Relaxed structures: Hf3NbN4

In Hf3NbN4, every Nb atom was replaced by V or Ta. Each began in the structure of Hf3NbN4, and the atoms and the lattice relaxed within its symmetry.

Hf3NbN4 (P-6m2), relaxed in PBEsol (our DFT code):
{"group": "P-6m2", "cell": {"a": 3.08, "c": 10.865}, "sites": [["Hf", "1b", 0, 0, 0.5], ["Hf", "2h", "1/3", "2/3", 0.2513], ["N", "2i", "2/3", "1/3", 0.1211], ["N", "2i", "2/3", "1/3", 0.375], ["Nb", "1a", 0, 0, 0]]}

Hf3NbN4 (P-6m2), relaxed in LDA (GPAW):
{"group": "P-6m2", "cell": {"a": 3.054, "c": 10.783}, "sites": [["Hf", "1b", 0, 0, 0.5], ["Hf", "2h", "1/3", "2/3", 0.251], ["N", "2i", "2/3", "1/3", 0.1206], ["N", "2i", "2/3", "1/3", 0.3748], ["Nb", "1a", 0, 0, 0]]}

Hf3NbN4 (P-6m2), relaxed in r2SCAN+SOC (our DFT code):
{"group": "P-6m2", "cell": {"a": 3.095, "c": 10.942}, "sites": [["Hf", "1b", 0, 0, 0.5], ["Hf", "2h", "1/3", "2/3", 0.2519], ["N", "2i", "2/3", "1/3", 0.1219], ["N", "2i", "2/3", "1/3", 0.3756], ["Nb", "1a", 0, 0, 0]]}

Hf3NbN4 (P-6m2), relaxed in r2SCAN-L (VASP):
{"group": "P-6m2", "cell": {"a": 3.096, "c": 10.957}, "sites": [["Hf", "1b", 0, 0, 0.5], ["Hf", "2h", "1/3", "2/3", 0.2519], ["N", "2i", "2/3", "1/3", 0.1224], ["N", "2i", "2/3", "1/3", 0.3758], ["Nb", "1a", 0, 0, 0]]}

Hf3NbN4 (P-6m2), relaxed in HSE06 (our DFT code):
{"group": "P-6m2", "cell": {"a": 3.089, "c": 10.917}, "sites": [["Hf", "1b", 0, 0, 0.5], ["Hf", "2h", "1/3", "2/3", 0.2515], ["N", "2i", "2/3", "1/3", 0.1214], ["N", "2i", "2/3", "1/3", 0.3759], ["Nb", "1a", 0, 0, 0]]}

Hf3NbN4 (P-6m2), relaxed in HSE12s (our DFT code):
{"group": "P-6m2", "cell": {"a": 3.085, "c": 10.894}, "sites": [["Hf", "1b", 0, 0, 0.5], ["Hf", "2h", "1/3", "2/3", 0.2514], ["N", "2i", "2/3", "1/3", 0.1213], ["N", "2i", "2/3", "1/3", 0.3758], ["Nb", "1a", 0, 0, 0]]}

Hf3VN4 (P-6m2), relaxed in PBEsol (our DFT code):
{"group": "P-6m2", "cell": {"a": 3.041, "c": 10.676}, "sites": [["Hf", "1b", 0, 0, 0.5], ["Hf", "2h", "1/3", "2/3", 0.244], ["N", "2i", "2/3", "1/3", 0.1135], ["N", "2i", "2/3", "1/3", 0.3723], ["V", "1a", 0, 0, 0]]}

Hf3VN4 (P-6m2), relaxed in LDA (GPAW):
{"group": "P-6m2", "cell": {"a": 3.019, "c": 10.59}, "sites": [["Hf", "1b", 0, 0, 0.5], ["Hf", "2h", "1/3", "2/3", 0.2438], ["N", "2i", "2/3", "1/3", 0.1134], ["N", "2i", "2/3", "1/3", 0.3721], ["V", "1a", 0, 0, 0]]}

Hf3VN4 (P-6m2), relaxed in r2SCAN+SOC (our DFT code):
{"group": "P-6m2", "cell": {"a": 3.058, "c": 10.746}, "sites": [["Hf", "1b", 0, 0, 0.5], ["Hf", "2h", "1/3", "2/3", 0.2444], ["N", "2i", "2/3", "1/3", 0.1148], ["N", "2i", "2/3", "1/3", 0.3729], ["V", "1a", 0, 0, 0]]}

Hf3VN4 (P-6m2), relaxed in r2SCAN-L (VASP):
{"group": "P-6m2", "cell": {"a": 3.06, "c": 10.761}, "sites": [["Hf", "1b", 0, 0, 0.5], ["Hf", "2h", "1/3", "2/3", 0.2446], ["N", "2i", "2/3", "1/3", 0.115], ["N", "2i", "2/3", "1/3", 0.373], ["V", "1a", 0, 0, 0]]}

Hf3VN4 (P-6m2), relaxed in HSE06 (our DFT code):
{"group": "P-6m2", "cell": {"a": 3.054, "c": 10.713}, "sites": [["Hf", "1b", 0, 0, 0.5], ["Hf", "2h", "1/3", "2/3", 0.2442], ["N", "2i", "2/3", "1/3", 0.1141], ["N", "2i", "2/3", "1/3", 0.3731], ["V", "1a", 0, 0, 0]]}

Hf3VN4 (P-6m2), relaxed in HSE12s (our DFT code):
{"group": "P-6m2", "cell": {"a": 3.056, "c": 10.68}, "sites": [["Hf", "1b", 0, 0, 0.5], ["Hf", "2h", "1/3", "2/3", 0.2437], ["N", "2i", "2/3", "1/3", 0.1146], ["N", "2i", "2/3", "1/3", 0.373], ["V", "1a", 0, 0, 0]]}

Hf3TaN4 (P-6m2), relaxed in r2SCAN (our DFT code):
{"group": "P-6m2", "cell": {"a": 3.091, "c": 10.945}, "sites": [["Hf", "1b", 0, 0, 0.5], ["Hf", "2h", "1/3", "2/3", 0.2519], ["N", "2i", "2/3", "1/3", 0.1204], ["N", "2i", "2/3", "1/3", 0.3751], ["Ta", "1a", 0, 0, 0]]}

Hf3TaN4 (P-6m2), relaxed in PBEsol (our DFT code):
{"group": "P-6m2", "cell": {"a": 3.077, "c": 10.87}, "sites": [["Hf", "1b", 0, 0, 0.5], ["Hf", "2h", "1/3", "2/3", 0.2515], ["N", "2i", "2/3", "1/3", 0.1201], ["N", "2i", "2/3", "1/3", 0.3747], ["Ta", "1a", 0, 0, 0]]}

Hf3TaN4 (P-6m2), relaxed in r2SCAN+SOC (our DFT code):
{"group": "P-6m2", "cell": {"a": 3.09, "c": 10.94}, "sites": [["Hf", "1b", 0, 0, 0.5], ["Hf", "2h", "1/3", "2/3", 0.2519], ["N", "2i", "2/3", "1/3", 0.1205], ["N", "2i", "2/3", "1/3", 0.3751], ["Ta", "1a", 0, 0, 0]]}

Hf3TaN4 (P-6m2), relaxed in r2SCAN-L (VASP):
{"group": "P-6m2", "cell": {"a": 3.092, "c": 10.96}, "sites": [["Hf", "1b", 0, 0, 0.5], ["Hf", "2h", "1/3", "2/3", 0.2522], ["N", "2i", "2/3", "1/3", 0.1213], ["N", "2i", "2/3", "1/3", 0.3754], ["Ta", "1a", 0, 0, 0]]}

Hf3TaN4 (P-6m2), relaxed in HSE06 (our DFT code):
{"group": "P-6m2", "cell": {"a": 3.089, "c": 10.91}, "sites": [["Hf", "1b", 0, 0, 0.5], ["Hf", "2h", "1/3", "2/3", 0.252], ["N", "2i", "2/3", "1/3", 0.1205], ["N", "2i", "2/3", "1/3", 0.3755], ["Ta", "1a", 0, 0, 0]]}

Hf3TaN4 (P-6m2), relaxed in HSE12s (our DFT code):
{"group": "P-6m2", "cell": {"a": 3.085, "c": 10.89}, "sites": [["Hf", "1b", 0, 0, 0.5], ["Hf", "2h", "1/3", "2/3", 0.2519], ["N", "2i", "2/3", "1/3", 0.1204], ["N", "2i", "2/3", "1/3", 0.3754], ["Ta", "1a", 0, 0, 0]]}

Hf3VN4 (P-6m2), held on the lattice of Hf3NbN4, relaxed in r2SCAN (our DFT code):
{"group": "P-6m2", "cell": {"a": 3.096, "c": 10.947}, "sites": [["Hf", "1b", 0, 0, 0.5], ["Hf", "2h", "1/3", "2/3", 0.2448], ["N", "2i", "2/3", "1/3", 0.1154], ["N", "2i", "2/3", "1/3", 0.3733], ["V", "1a", 0, 0, 0]]}

Hf3VN4 (P-6m2), held on the lattice of Hf3NbN4, relaxed in PBEsol (our DFT code):
{"group": "P-6m2", "cell": {"a": 3.08, "c": 10.865}, "sites": [["Hf", "1b", 0, 0, 0.5], ["Hf", "2h", "1/3", "2/3", 0.2444], ["N", "2i", "2/3", "1/3", 0.1142], ["N", "2i", "2/3", "1/3", 0.3726], ["V", "1a", 0, 0, 0]]}

Hf3VN4 (P-6m2), held on the lattice of Hf3NbN4, relaxed in r2SCAN+SOC (our DFT code):
{"group": "P-6m2", "cell": {"a": 3.095, "c": 10.942}, "sites": [["Hf", "1b", 0, 0, 0.5], ["Hf", "2h", "1/3", "2/3", 0.2448], ["N", "2i", "2/3", "1/3", 0.1155], ["N", "2i", "2/3", "1/3", 0.3733], ["V", "1a", 0, 0, 0]]}

Hf3VN4 (P-6m2), held on the lattice of Hf3NbN4, relaxed in r2SCAN-L (VASP):
{"group": "P-6m2", "cell": {"a": 3.096, "c": 10.957}, "sites": [["Hf", "1b", 0, 0, 0.5], ["Hf", "2h", "1/3", "2/3", 0.2449], ["N", "2i", "2/3", "1/3", 0.1158], ["N", "2i", "2/3", "1/3", 0.3734], ["V", "1a", 0, 0, 0]]}

Hf3VN4 (P-6m2), held on the lattice of Hf3NbN4, relaxed in HSE06 (our DFT code):
{"group": "P-6m2", "cell": {"a": 3.089, "c": 10.916}, "sites": [["Hf", "1b", 0, 0, 0.5], ["Hf", "2h", "1/3", "2/3", 0.2444], ["N", "2i", "2/3", "1/3", 0.1148], ["N", "2i", "2/3", "1/3", 0.3735], ["V", "1a", 0, 0, 0]]}

Hf3VN4 (P-6m2), held on the lattice of Hf3NbN4, relaxed in HSE12s (our DFT code):
{"group": "P-6m2", "cell": {"a": 3.085, "c": 10.893}, "sites": [["Hf", "1b", 0, 0, 0.5], ["Hf", "2h", "1/3", "2/3", 0.2439], ["N", "2i", "2/3", "1/3", 0.1154], ["N", "2i", "2/3", "1/3", 0.3734], ["V", "1a", 0, 0, 0]]}
